Relaxed structures: La2Ag3CuSn4

One point defect at a time was put into La2Ag3CuSn4: Sn vacancy (site 1 of 3); Sn vacancy (site 2 of 3); Sn vacancy (site 3 of 3). The perfect cell has 30 atoms. Its lattice was held, and the atoms relaxed.

La2Ag3CuSn4 (P-4m2), relaxed in PBEsol:
{"group": "P-4m2", "cell": {"a": 4.543, "c": 11.263}, "sites": [["Ag", "1b", 0.5, 0.5, 0], ["Ag", "2g", 0, 0.5, 0.3574], ["Cu", "1a", 0, 0, 0], ["La", "2g", 0, 0.5, 0.7674], ["Sn", "1c", 0.5, 0.5, 0.5], ["Sn", "1d", 0, 0, 0.5], ["Sn", "2g", 0, 0.5, 0.124]]}

A neutral Sn vacancy (site 1 of 3) in La2Ag3CuSn4 (P-4m2), 30-atom cell, relaxed in PBEsol:
{"group": "C222", "cell": {"a": 6.425, "b": 19.276, "c": 11.263}, "sites": [["Ag", "2b", 0, 0.5, 0], ["Ag", "4g", 0, 0.1557, 0], ["Ag", "4k", 0.25, 0.25, 0.3517], ["Ag", "8l", 0.1616, 0.4449, 0.6117], ["Cu", "2a", 0, 0, 0], ["Cu", "4g", 0, 0.3426, 0], ["La", "4k", 0.25, 0.25, 0.7679], ["La", "8l", 0.2362, 0.0878, 0.2365], ["Sn", "2d", 0, 0, 0.5], ["Sn", "4h", 0, 0.1611, 0.5], ["Sn", "4h", 0, 0.3297, 0.5], ["Sn", "4k", 0.25, 0.25, 0.1115], ["Sn", "8l", 0.2407, 0.42, 0.8549]]}

A neutral Sn vacancy (site 2 of 3) in La2Ag3CuSn4 (P-4m2), 30-atom cell, relaxed in PBEsol:
{"group": "C222", "cell": {"a": 6.425, "b": 19.276, "c": 11.263}, "sites": [["Ag", "2b", 0, 0.5, 0], ["Ag", "4g", 0, 0.156, 0], ["Ag", "4k", 0.25, 0.25, 0.3522], ["Ag", "8l", 0.1615, 0.0549, 0.6122], ["Cu", "2a", 0, 0, 0], ["Cu", "4g", 0, 0.3418, 0], ["La", "4k", 0.25, 0.25, 0.7684], ["La", "8l", 0.2337, 0.4115, 0.2367], ["Sn", "2c", 0, 0.5, 0.5], ["Sn", "4h", 0, 0.17, 0.5], ["Sn", "4h", 0, 0.3389, 0.5], ["Sn", "4k", 0.25, 0.25, 0.112], ["Sn", "8l", 0.2428, 0.0787, 0.8551]]}

A neutral Sn vacancy (site 3 of 3) in La2Ag3CuSn4 (P-4m2), 30-atom cell, relaxed in PBEsol:
29
Lattice="4.5435 4.5435 0 -9.087 4.5435 0 0 0 11.2635" pbc="T T T"
Cu -4.543 4.543 0.03
Ag -2.272 6.815 0.034
Sn 2.272 4.543 1.193
Sn -2.267 4.343 1.283
Sn -6.82 4.744 1.283
La -4.627 2.33 2.563
La 0 2.272 2.626
La -4.46 6.757 2.563
Ag -2.178 4.462 3.985
Ag 2.272 4.543 3.959
Ag -6.909 4.625 3.985
Sn -4.543 4.543 5.545
Sn -2.272 6.815 5.549
Sn -0.013 0.098 5.807
Sn -2.197 2.254 5.783
Sn 2.197 2.29 5.783
Sn 0.013 4.446 5.807
Ag -4.599 2.329 7.294
Ag -4.488 6.758 7.294
Ag 0 2.272 8.04
La 2.272 4.543 8.606
La -6.784 4.416 8.707
La -2.303 4.671 8.707
Sn -4.282 2.27 9.999
Sn -4.805 6.817 9.999
Ag -1.429 2.258 10.728
Ag 1.429 2.286 10.728
Cu -0.033 4.53 11.233
Cu -9.054 4.557 11.233
